Relaxed structures: YAu4

In YAu4, one Au atom in 24 was replaced by Ag or Cd. All runs used one cell of 30 atoms, in which the atoms and the lattice relaxed.

YAu4 (C2/m), relaxed in r2SCAN:
{"group": "C2/m", "cell": {"a": 9.533, "b": 4.202, "c": 6.719, "beta": 134.69}, "sites": [["Au", "4i", 0.0984, 0.5, 0.7952], ["Au", "4i", 0.1991, 0, 0.601], ["Y", "2a", 0, 0, 0]]}

YAu4 (C2/m), relaxed in PBEsol:
{"group": "C2/m", "cell": {"a": 9.427, "b": 4.162, "c": 6.654, "beta": 134.82}, "sites": [["Au", "4i", 0.0984, 0.5, 0.7952], ["Au", "4i", 0.1982, 0, 0.5999], ["Y", "2a", 0, 0, 0]]}

YAu4 (C2/m), relaxed in HSE06:
{"group": "C2/m", "cell": {"a": 9.535, "b": 4.202, "c": 6.726, "beta": 134.77}, "sites": [["Au", "4i", 0.0982, 0.5, 0.7951], ["Au", "4i", 0.1987, 0, 0.6006], ["Y", "2a", 0, 0, 0]]}

Ag substituting for Au in YAu4 (C2/m), 1 in 24, relaxed in r2SCAN:
30
Lattice="3.3844 -3.3541 -6.3209 3.3844 -3.3541 6.3209 -6.7733 -6.7127 0" pbc="T T T"
Au -2.709 -8.039 -4.24
Y 0.001 -6.686 -4.182
Au 2.721 -5.39 -4.219
Y -3.384 -10.063 -2.119
Au -0.656 -8.746 -2.105
Au -4.73 -7.356 -2.092
Au 2.034 -7.355 -2.098
Au -2.055 -6.052 -2.102
Au 4.728 -6.054 -2.113
Au 0.655 -4.659 -2.088
Au -1.353 -10.729 0
Au 1.372 -9.445 0
Au -2.702 -8.048 0
Au 4.036 -8.039 0
Y -0.005 -6.707 0
Y 6.735 -6.723 0
Ag -4.034 -5.438 0
Au 2.72 -5.376 0
Au -1.408 -4.028 0
Au 1.358 -2.69 0
Y -3.384 -10.063 2.119
Au -0.656 -8.746 2.105
Au -4.73 -7.356 2.092
Au 2.034 -7.355 2.098
Au -2.055 -6.052 2.102
Au 4.728 -6.054 2.113
Au 0.655 -4.659 2.088
Au -2.709 -8.039 4.24
Y 0.001 -6.686 4.182
Au 2.721 -5.39 4.219

Ag substituting for Au in YAu4 (C2/m), 1 in 24, relaxed in PBEsol:
30
Lattice="3.3396 -3.3229 -6.2585 3.3396 -3.3229 6.2585 -6.6809 -6.6474 0" pbc="T T T"
Au -2.677 -7.959 -4.189
Au 2.684 -5.338 -4.176
Y 0.002 -6.63 -4.15
Y -3.338 -9.966 -2.094
Au -0.649 -8.662 -2.086
Au -4.662 -7.288 -2.074
Au 2.014 -7.292 -2.081
Au -2.024 -5.993 -2.082
Au 4.661 -5.994 -2.091
Au 0.651 -4.621 -2.074
Au -1.326 -10.626 0
Au 1.341 -9.344 0
Au -2.67 -7.964 0
Au 3.986 -7.962 0
Y 6.654 -6.655 0
Y -0.002 -6.645 0
Ag -3.982 -5.378 0
Au 2.685 -5.33 0
Au -1.365 -3.989 0
Au 1.329 -2.665 0
Y -3.338 -9.966 2.094
Au -0.649 -8.662 2.086
Au -4.662 -7.288 2.074
Au 2.014 -7.292 2.081
Au -2.024 -5.993 2.082
Au 4.661 -5.994 2.091
Au 0.651 -4.621 2.074
Y 0.002 -6.63 4.15
Au -2.677 -7.959 4.189
Au 2.684 -5.338 4.176

Ag substituting for Au in YAu4 (C2/m), 1 in 24, relaxed in HSE06:
30
Lattice="3.378 -3.3599 -6.3204 3.378 -3.3599 6.3204 -6.762 -6.7256 0" pbc="T T T"
Au -2.713 -8.052 -4.231
Y 0 -6.702 -4.188
Au 2.715 -5.398 -4.217
Y -3.379 -10.083 -2.116
Au -0.658 -8.759 -2.11
Au -4.723 -7.375 -2.095
Au 2.032 -7.371 -2.101
Au -2.046 -6.061 -2.104
Au 4.715 -6.065 -2.111
Au 0.657 -4.672 -2.092
Au -1.346 -10.749 0
Au 1.355 -9.452 0
Au -2.7 -8.064 0
Au 4.026 -8.054 0
Y -0.004 -6.72 0
Y 6.725 -6.732 0
Ag -4.029 -5.448 0
Au 2.717 -5.387 0
Au -1.386 -4.032 0
Au 1.351 -2.693 0
Y -3.379 -10.083 2.116
Au -0.658 -8.759 2.11
Au -4.723 -7.375 2.095
Au 2.032 -7.371 2.101
Au -2.046 -6.061 2.104
Au 4.715 -6.065 2.111
Au 0.657 -4.672 2.092
Au -2.713 -8.052 4.231
Y 0 -6.702 4.188
Au 2.715 -5.398 4.217

Cd substituting for Au in YAu4 (C2/m), 1 in 24, relaxed in r2SCAN:
30
Lattice="3.3814 -3.3507 -6.3393 3.3814 -3.3507 6.3393 -6.7901 -6.7282 0" pbc="T T T"
Au -2.715 -8.059 -4.256
Y -0.007 -6.654 -4.168
Au 2.704 -5.388 -4.225
Y -3.394 -10.084 -2.124
Au -0.666 -8.75 -2.111
Au -4.758 -7.386 -2.086
Au 2.015 -7.336 -2.095
Au -2.065 -6.055 -2.134
Au 4.731 -6.05 -2.135
Au 0.641 -4.641 -2.075
Au -1.366 -10.75 0
Au 1.364 -9.441 0
Au -2.682 -8.093 0
Au 4.007 -8.034 0
Y -0.023 -6.701 0
Y 6.681 -6.743 0
Cd -4.011 -5.505 0
Au 2.722 -5.374 0
Au -1.448 -4.023 0
Au 1.363 -2.689 0
Y -3.394 -10.084 2.124
Au -0.666 -8.75 2.111
Au -4.758 -7.386 2.086
Au 2.015 -7.336 2.095
Au -2.065 -6.055 2.134
Au 4.731 -6.05 2.135
Au 0.641 -4.641 2.075
Y -0.007 -6.654 4.168
Au 2.704 -5.388 4.225
Au -2.715 -8.059 4.256

Cd substituting for Au in YAu4 (C2/m), 1 in 24, relaxed in PBEsol:
30
Lattice="3.3399 -3.3218 -6.2689 3.3399 -3.3218 6.2689 -6.7005 -6.6641 0" pbc="T T T"
Au -2.686 -7.981 -4.197
Au 2.671 -5.338 -4.177
Y -0.004 -6.605 -4.13
Y -3.35 -9.99 -2.096
Au -0.659 -8.67 -2.089
Au -4.689 -7.318 -2.068
Au 2.001 -7.281 -2.077
Au -2.031 -5.998 -2.109
Au 4.664 -5.994 -2.106
Au 0.642 -4.608 -2.062
Au -1.338 -10.65 0
Au 1.336 -9.346 0
Au -2.653 -8.011 0
Au 3.966 -7.966 0
Y 6.608 -6.676 0
Y -0.016 -6.644 0
Cd -3.965 -5.437 0
Au 2.686 -5.329 0
Au -1.396 -3.985 0
Au 1.333 -2.663 0
Y -3.35 -9.99 2.096
Au -0.659 -8.67 2.089
Au -4.689 -7.318 2.068
Au 2.001 -7.281 2.077
Au -2.031 -5.998 2.109
Au 4.664 -5.994 2.106
Au 0.642 -4.608 2.062
Y -0.004 -6.605 4.13
Au -2.686 -7.981 4.197
Au 2.671 -5.338 4.177

Cd substituting for Au in YAu4 (C2/m), 1 in 24, relaxed in HSE06:
30
Lattice="3.375 -3.3549 -6.3444 3.375 -3.3549 6.3444 -6.7761 -6.7354 0" pbc="T T T"
Au -2.72 -8.069 -4.25
Y -0.006 -6.666 -4.176
Au 2.702 -5.39 -4.227
Y -3.388 -10.096 -2.122
Au -0.662 -8.756 -2.114
Au -4.748 -7.394 -2.092
Au 2.015 -7.347 -2.101
Au -2.053 -6.063 -2.136
Au 4.717 -6.059 -2.134
Au 0.642 -4.653 -2.081
Au -1.359 -10.758 0
Au 1.353 -9.448 0
Au -2.684 -8.103 0
Au 3.997 -8.048 0
Y -0.02 -6.71 0
Y 6.668 -6.748 0
Cd -4.003 -5.505 0
Au 2.72 -5.381 0
Au -1.426 -4.022 0
Au 1.353 -2.694 0
Y -3.388 -10.096 2.122
Au -0.662 -8.756 2.114
Au -4.748 -7.394 2.092
Au 2.015 -7.347 2.101
Au -2.053 -6.063 2.136
Au 4.717 -6.059 2.134
Au 0.642 -4.653 2.081
Y -0.006 -6.666 4.176
Au 2.702 -5.39 4.227
Au -2.72 -8.069 4.25
